Relaxed structures: TiSiO4

In TiSiO4, every Ti atom was replaced by Zr, Sn or Hf. Each began in the structure of TiSiO4, and the atoms and the lattice relaxed within its symmetry.

ZrSiO4 (P2), relaxed in PBE (VASP):
{"group": "P2", "cell": {"a": 6.128, "b": 5.641, "c": 9.78, "beta": 90.55}, "sites": [["O", "2e", 0.0381, 0.4426, 0.3166], ["O", "2e", 0.0807, 0.9883, 0.2415], ["O", "2e", 0.3057, 0.8557, 0.5615], ["O", "2e", 0.3102, 0.6993, 0.8782], ["O", "2e", 0.3218, 0.3207, 0.1232], ["O", "2e", 0.403, 0.1984, 0.3807], ["Si", "1d", 0.5, 0.0229, 0.5], ["Si", "2e", 0.2093, 0.2383, 0.2663], ["Zr", "1c", 0.5, 0.5125, 0], ["Zr", "2e", 0.1272, 0.739, 0.7152]]}

HfSiO4 (P2), relaxed in PBE (VASP):
{"group": "P2", "cell": {"a": 6.107, "b": 5.612, "c": 9.721, "beta": 90.5}, "sites": [["Hf", "1c", 0.5, 0.5121, 0], ["Hf", "2e", 0.1292, 0.7396, 0.7173], ["O", "2e", 0.0357, 0.4453, 0.3148], ["O", "2e", 0.0767, 0.9887, 0.2398], ["O", "2e", 0.3072, 0.853, 0.5641], ["O", "2e", 0.3112, 0.7, 0.8798], ["O", "2e", 0.3223, 0.3202, 0.122], ["O", "2e", 0.3991, 0.1976, 0.3813], ["Si", "1d", 0.5, 0.0212, 0.5], ["Si", "2e", 0.2068, 0.2388, 0.2652]]}

ZrSiO4 (P2), held on the lattice of TiSiO4, relaxed in PBE (VASP):
{"group": "P2", "cell": {"a": 5.923, "b": 5.411, "c": 9.38, "beta": 90.1}, "sites": [["O", "2e", 0.0175, 0.6078, 0.6756], ["O", "2e", 0.1349, 0.0577, 0.7728], ["O", "2e", 0.2783, 0.1394, 0.4645], ["O", "2e", 0.2985, 0.6515, 0.8931], ["O", "2e", 0.3181, 0.2584, 0.1411], ["O", "2e", 0.4395, 0.7866, 0.6353], ["Si", "1d", 0.5, 0.9675, 0.5], ["Si", "2e", 0.2209, 0.776, 0.7435], ["Zr", "1c", 0.5, 0.4353, 0], ["Zr", "2e", 0.1074, 0.2712, 0.2981]]}
